Relaxed structures: MgCdIn4O8

In MgCdIn4O8, every In atom was replaced by Al, Sc or Ga. Each began in the structure of MgCdIn4O8, and the atoms and the lattice relaxed within its symmetry.

MgCdIn4O8 (F-43m), relaxed in WC (Quantum ESPRESSO):
{"group": "F-43m", "cell": {"a": 9.068}, "sites": [["Cd", "4d", 0.25, 0.25, 0.75], ["In", "16e", 0.1257, 0.1257, 0.1257], ["Mg", "4b", 0, 0, 0.5], ["O", "16e", 0.1122, 0.1122, 0.8878], ["O", "16e", 0.1317, 0.1317, 0.3683]]}

MgCdAl4O8 (F-43m), relaxed in WC (Quantum ESPRESSO):
{"group": "F-43m", "cell": {"a": 8.271}, "sites": [["Al", "16e", 0.1252, 0.1252, 0.1252], ["Cd", "4d", 0.25, 0.25, 0.75], ["Mg", "4b", 0, 0, 0.5], ["O", "16e", 0.1052, 0.1052, 0.8948], ["O", "16e", 0.1391, 0.1391, 0.3609]]}

MgCdSc4O8 (F-43m), relaxed in WC (Quantum ESPRESSO):
{"group": "F-43m", "cell": {"a": 8.856}, "sites": [["Cd", "4d", 0.25, 0.25, 0.75], ["Mg", "4b", 0, 0, 0.5], ["O", "16e", 0.1094, 0.1094, 0.8906], ["O", "16e", 0.1344, 0.1344, 0.3656], ["Sc", "16e", 0.1254, 0.1254, 0.1254]]}

MgCdGa4O8 (F-43m), relaxed in WC (Quantum ESPRESSO):
{"group": "F-43m", "cell": {"a": 8.517}, "sites": [["Cd", "4d", 0.25, 0.25, 0.75], ["Ga", "16e", 0.1255, 0.1255, 0.1255], ["Mg", "4b", 0, 0, 0.5], ["O", "16e", 0.1074, 0.1074, 0.8926], ["O", "16e", 0.1368, 0.1368, 0.3632]]}

MgCdSc4O8 (F-43m), held on the lattice of MgCdIn4O8, relaxed in PBEsol (VASP):
{"group": "F-43m", "cell": {"a": 9.089}, "sites": [["Cd", "4d", 0.25, 0.25, 0.75], ["Mg", "4b", 0, 0, 0.5], ["O", "16e", 0.1085, 0.1085, 0.8915], ["O", "16e", 0.136, 0.136, 0.364], ["Sc", "16e", 0.1252, 0.1252, 0.1252]]}

MgCdSc4O8 (F-43m), held on the lattice of MgCdIn4O8, relaxed in WC (Quantum ESPRESSO):
{"group": "F-43m", "cell": {"a": 9.068}, "sites": [["Cd", "4d", 0.25, 0.25, 0.75], ["Mg", "4b", 0, 0, 0.5], ["O", "16e", 0.1086, 0.1086, 0.8914], ["O", "16e", 0.1361, 0.1361, 0.3639], ["Sc", "16e", 0.1253, 0.1253, 0.1253]]}
